Magnetic moments of AgCoV3O8 (Cm)

The starting structure is that of NaFeTi3O8 (Cm), with Ti replaced by V, Fe replaced by Co, and Na replaced by Ag.

VASP relaxed the atoms and the lattice in PBE+U, with PBE PAW potentials (O, V_pv, Co, Ag), a 520 eV cutoff, Gaussian smearing of 0.05 eV, U = 3.25 eV on V d, U = 3.32 eV on Co d and 6×6×4 k-points along the computed cell's own vectors. r2SCAN was run once at that geometry, with no U, from the same starting spins. The spins are collinear and spin–orbit coupling is left out, so no moment has an orbital part. An atom's moment is the part within a sphere round it, so the atoms' moments needn't add up to the cell's. In a test, such moments on V to Ni lay typically 0.2 to 0.4 μB from measured ordered moments. In a test, a search of spin orders like the one below ended with antiparallel spins for three in four known antiferromagnets, and with parallel ones for seven in eight ferromagnets.

Computing times, on virtual CPUs of a shared server
Method | k-points | Work | Runs | Total CPU time
PBE+U (VASP) | 6×6×4 | 1 cell of 13 atoms, relaxed | 23 | 45 h
r2SCAN (VASP) | 6×6×4 | 1 cell of 13 atoms, fixed geometry | 1 | 50 min
A total includes any relaxation, mostly from another method's geometry, and further runs for band edges, spin states, other properties or references, whose cells and meshes can differ.

A machine-learned potential finds that the relaxed structure, once disturbed, distorts and gains about 8 meV per atom or more. The PBE+U formation energy is against the pure elements, each relaxed by the same method but with no U on V or Co. It includes the fitted corrections of Wang et al. (2021) that the Materials Project uses: −0.687 eV for each O, −1.700 eV for each V and −1.638 eV for each Co. In a test on known compounds, such values lay typically 0.05 eV per atom from measured enthalpies, and over 0.18 in one case of ten. It doesn't show whether the crystal is stable against other compounds.

The crystal is monoclinic (Cm). Its 13-atom cell in POSCAR format:
AgCoV3O8
1.0
6.235 -1.9125 0.0411
6.235 1.9125 0.0411
-1.9234 0 6.2104
O V Co Ag
8 3 1 1
Direct
0.4517 0.4517 0.6365
0.5602 0.5602 0.3802
0.3799 0.3799 0.015
0.6344 0.6344 0.016
0.242 0.242 0.3373
0.7484 0.7484 0.6348
0.1234 0.1234 0.7182
0.8639 0.8639 0.3108
0.3941 0.3941 0.2903
0.6001 0.6001 0.6861
0.7055 0.7055 0.2949
0.3001 0.3001 0.7003
0.9963 0.9963 0.9794

Spin moments in μB, in the same order of atoms:
PBE+U: −0.03 −0.08 −0.06 −0.07 0.00 0.04 −0.02 −0.03 1.05 0.39 1.04 2.68 −0.01
r2SCAN: −0.02 −0.08 −0.05 −0.09 0.02 0.06 0.02 −0.03 0.94 0.52 0.97 2.62 −0.01

Net spin moment of the 13-atom cell: PBE+U gives 5.00 μB, r2SCAN gives 5.00 μB
Formation energy: PBE+U gives −1.966 eV/atom
Volume: PBE+U gives 11.42 Å³ per atom

In PBE+U the state given has parallel spins, and a gap at the computed k-points. Its spins started with sizes of 3 μB on V and 4 μB on Co. The crystal was first relaxed from a start with parallel spins, and two other patterns of signs were then tried at that geometry. The first state is the one given. The nearest other had antiparallel spins that cancel, and lay 8 meV per atom of Co or V above it. So small a difference leaves the true order open. The same was done from low starting moments on Co, which ended 56 meV per atom higher, with up to 0.9 μB on Co. The relaxation kept the symmetry of the atoms and their starting spins. Any distortions of under 0.02 Å were then averaged out.